Relaxed structures: In2GaAlSbAs3

A uniaxial stress strained In2GaAlSbAs3 along [010]. Positive strain is tensile. Indices refer to the conventional cell of the ordered crystal (Pmm2). The atoms and the rest of the lattice relaxed, so that the only stress is the imposed one.

In2GaAlSbAs3 (Pmm2), -2% uniaxial strain along [010], relaxed in PBEsol (GPAW):
{"group": "Pmm2", "cell": {"a": 4.24, "b": 8.285, "c": 6.035}, "sites": [["Al", "1b", 0, 0.5, 0.9909], ["As", "1d", 0.5, 0.5, 0.7728], ["As", "2g", 0, 0.2577, 0.2333], ["Ga", "1a", 0, 0, 0.0217], ["In", "2h", 0.5, 0.2626, 0.4895], ["Sb", "1c", 0.5, 0, 0.7691]]}

In2GaAlSbAs3 (Pmm2), -1% uniaxial strain along [010], relaxed in PBEsol (GPAW):
{"group": "Pmm2", "cell": {"a": 4.239, "b": 8.369, "c": 6.005}, "sites": [["Al", "1b", 0, 0.5, 0.992], ["As", "1d", 0.5, 0.5, 0.7723], ["As", "2g", 0, 0.2575, 0.2325], ["Ga", "1a", 0, 0, 0.0221], ["In", "2h", 0.5, 0.2627, 0.4904], ["Sb", "1c", 0.5, 0, 0.768]]}

In2GaAlSbAs3 (Pmm2), +1% uniaxial strain along [010], relaxed in PBEsol (GPAW):
{"group": "Pmm2", "cell": {"a": 4.238, "b": 8.539, "c": 5.942}, "sites": [["Al", "1b", 0, 0.5, 0.9941], ["As", "1d", 0.5, 0.5, 0.7715], ["As", "2g", 0, 0.257, 0.2308], ["Ga", "1a", 0, 0, 0.0229], ["In", "2h", 0.5, 0.2629, 0.4921], ["Sb", "1c", 0.5, 0, 0.7658]]}

In2GaAlSbAs3 (Pmm2), +2% uniaxial strain along [010], relaxed in PBEsol (GPAW):
{"group": "Pmm2", "cell": {"a": 4.238, "b": 8.623, "c": 5.91}, "sites": [["Al", "1b", 0, 0.5, 0.9951], ["As", "1d", 0.5, 0.5, 0.7711], ["As", "2g", 0, 0.2568, 0.2299], ["Ga", "1a", 0, 0, 0.0234], ["In", "2h", 0.5, 0.263, 0.493], ["Sb", "1c", 0.5, 0, 0.7647]]}

In2GaAlSbAs3 (Pmm2), +2% uniaxial strain along [010], other dimensions held, relaxed in PBEsol (GPAW):
{"group": "Pmm2", "cell": {"a": 4.238, "b": 8.623, "c": 5.974}, "sites": [["Al", "1b", 0, 0.5, 0.9949], ["As", "1d", 0.5, 0.5, 0.7704], ["As", "2g", 0, 0.2568, 0.2303], ["Ga", "1a", 0, 0, 0.0233], ["In", "2h", 0.5, 0.2629, 0.493], ["Sb", "1c", 0.5, 0, 0.7649]]}
